Crystal record: TiMnSi2 (Pmn21)

The starting structure is that of TiSi (Pnma), with half of the Ti replaced by Mn in one ordered arrangement.

Structure relaxed by PBEsol in the program VASP. Relaxed separately: the machine-learned potential PET-OMat-S.

Computing times, on virtual CPUs of a shared server
Method | k-points | One run
PBEsol (VASP) | 10×7×8 | 3.2 min on 6 CPUs
PET-OMat-S | n/a | under 1 s on 1 CPU
One run is the wall time to compute the 8-atom cell from scratch, at fixed geometry with those k-points, plus any analysis of its bands, orbitals and charges, which differs between methods.

The density of states is a broadened average over interpolated bands, and can be 20% or more from the value at the Fermi level itself. The formation energy's elemental references include antiferromagnetic fcc Mn. Bulk TiMnSi2 was computed with parallel spins. At its relaxed geometry under PBEsol, the lower of two antiparallel starts ends within 15 meV per magnetic atom, so the true order is left open.

Formation energy (eV/atom): PBEsol gives −0.595, PET-OMat-S gives −0.517
Spin moment per atom (μB): PBEsol gives 0.23
Volume per atom (Å³): PBEsol gives 12.84, PET-OMat-S gives 13.25
Bulk modulus (GPa): PET-OMat-S gives 148
Density of states at E_F (states/eV per atom): PBEsol gives 0.55

It has no band gap in PBEsol, and the states at the Fermi level are mainly Mn d and Ti d.

At 0 K, PET-OMat-S finds no imaginary vibration in a supercell of 64 atoms.

The crystal is orthorhombic (Pmn21). Its primitive cell in extended XYZ format, in Å:
8
Lattice="3.7576 0 0 0 5.7722 0 0 0 4.7348" pbc="T T T"
Si 0 1.375 4
Si 1.879 1.896 0.733
Si 1.879 4.397 1.633
Si 0 3.876 3.101
Ti 0 0.406 1.689
Ti 1.879 5.366 4.056
Mn 1.879 2.447 3.048
Mn 0 3.325 0.68